Tetragonal MnIr2Al3 from first principles

MnIr2Al3 was modelled from MnCo2Al3 (P4/mmm) by replacing Co by Ir.

How was it computed?
Our DFT code relaxed the cell in PBEsol, with our DFT code's soft PAW datasets, plane waves to 420 eV, Gaussian smearing of 0.1 eV. That geometry also served for r2SCAN+SOC (VASP). A copy was also relaxed with the hybrid HSE06 (our DFT code).

Computing times, on virtual CPUs of a shared AMD EPYC server
Method | k-points | One run
PBEsol (our DFT code) | 12×12×4 | 34 s on 1 CPU
r2SCAN+SOC (VASP) | 12×12×4 | not given
r2SCAN (our DFT code) | 12×12×4 | 27 s on 1 CPU
HSE06 (our DFT code) | 10×10×3 | 39 s on 4 CPUs
PBEsol+DMFT (w2dynamics) | 18×18×6 | not given
One run is the wall time to compute the 6-atom cell from scratch, at fixed geometry with those k-points, plus any analysis of its bands, orbitals and charges, which differs between methods. DMFT's k-points and times are for primitive cells, which can have fewer atoms, and one run covers its bands and all the iterations of its loop.

The formation energy's elemental references include antiferromagnetic fcc Mn. HSE06 tends to make a metal's bands too wide and its moments too large, so a GGA is often nearer to measurement. The density of states is a broadened average over interpolated bands, and can be 20% or more from the value at the Fermi level itself. Bulk MnIr2Al3 was computed with parallel spins. At its relaxed geometry under PBEsol, one antiparallel start ends within 15 meV per magnetic atom, so the true order is left open.

Where are the atoms?
data_MnIr2Al3
_symmetry_space_group_name_H-M 'P4/mmm'
_symmetry_Int_Tables_number 123
_cell_length_a 2.947
_cell_length_b 2.947
_cell_length_c 8.974
_cell_angle_alpha 90
_cell_angle_beta 90
_cell_angle_gamma 90
loop_
_atom_site_label
_atom_site_fract_x
_atom_site_fract_y
_atom_site_fract_z
Al1 0.5 0.5 0.5
Al2 0.5 0.5 0.1602
Mn1 0 0 0
Ir1 0 0 0.3313

What does the calculation predict?
Property | Method and value
Formation energy (eV/atom) | PBEsol gives −0.701
Spin moment per atom (μB) | PBEsol gives 0.26, HSE06 gives 0.55, r2SCAN+SOC gives 0.37
Volume per atom (Å³) | PBEsol gives 12.99
Bulk modulus (GPa) | PBEsol gives 205
Density of states at E_F (states/eV per atom) | PBEsol gives 0.45, HSE06 gives 0.24, r2SCAN+SOC gives 0.31
Shear modulus (GPa) | PBEsol gives 115

It has no band gap in PBEsol, and the states at the Fermi level are mainly Mn d. It has none in HSE06 either. Dynamical mean-field theory (PBEsol+DMFT in w2dynamics; U = 6 eV and J = 0.76 eV on Mn d) describes the paramagnet at 600 K. Such results depend on U and J. The paramagnet is a metal whose quasiparticles are damped, so its mass enhancement is rough. It has a mass enhancement of 3.2 and unscreened d moments of up to 1.7 μB.

What is known of its stability?
At 0 K, PBEsol finds no imaginary vibration at the zone centre.